Trigonal Pb6SSe4Te from first principles

Pb6SSe4Te was built from Ge6SSe4Te (P3m1; itself made from GeSe by substitution) by replacing Ge by Pb.

VASP relaxed the cell in r2SCAN, with PBE PAW potentials (S, Se, Te, Pb_d), a 500 eV cutoff, Gaussian smearing of 0.1 eV. That geometry also served for the hybrid HSE06 (VASP). A copy was also relaxed with PBEsol (VASP) and the machine-learned potential PET-OMat-S.

Computing times, on virtual CPUs of a shared Intel Xeon server
Method | k-points | One run
r2SCAN (VASP) | 6×6×1 | not given
r2SCAN (GPAW) | 6×6×1 | 9.6 min on 8 CPUs
PBEsol (VASP) | 6×6×1 | not given
rSCAN (GPAW) | 6×6×1 | 13 min on 8 CPUs
HSE06 (VASP) | 8×8×1 | not given
sX-LDA (VASP) | 3×3×1 | not given
PET-OMat-S | n/a | under 1 s on 1 CPU
One run is the wall time to compute the 12-atom cell from scratch, at fixed geometry with those k-points, plus any analysis of its bands, orbitals and charges, which differs between methods. HSE06 (VASP) takes its exact exchange from every second k-point along each axis.

Spin-orbit coupling is left out of the properties listed below, though the crystal holds Pb and Te. The formation energy's elemental references include the S8 molecule.

The crystal is trigonal (P3m1). Its primitive cell in fractional coordinates:
a, b, c = 4.386, 4.386, 21.489 Å; α, β, γ = 90°, 90°, 120°
S 0 0 0.7537
Pb 0 0 0.995
Pb 0.3333 0.6667 0.1603
Pb 0.6667 0.3333 0.3251
Pb 0 0 0.5113
Pb 0.3333 0.6667 0.6763
Pb 0.6667 0.3333 0.8296
Se 0.6667 0.3333 0.0786
Se 0 0 0.2438
Se 0.6667 0.3333 0.5942
Se 0.3333 0.6667 0.9132
Te 0.3333 0.6667 0.4189

At 0 K, PET-OMat-S finds no imaginary vibration in a supercell of 48 atoms.

Property | Method and value
Band gap (eV) | r2SCAN gives 0.72, HSE06 gives 0.85, PBEsol gives 0.25
Formation energy (eV/atom) | r2SCAN gives −0.644, PBEsol gives −0.507, PET-OMat-S gives −0.533
Volume per atom (Å³) | r2SCAN gives 29.84, PBEsol gives 28.73, PET-OMat-S gives 30.37
Bulk modulus (GPa) | PET-OMat-S gives 43

In r2SCAN the gap is direct; the valence edge is mainly Se p and Pb s; the conduction edge is mainly Pb p. MS-PBEl in the program VASP has no result, as its relaxation didn't settle in 14 steps.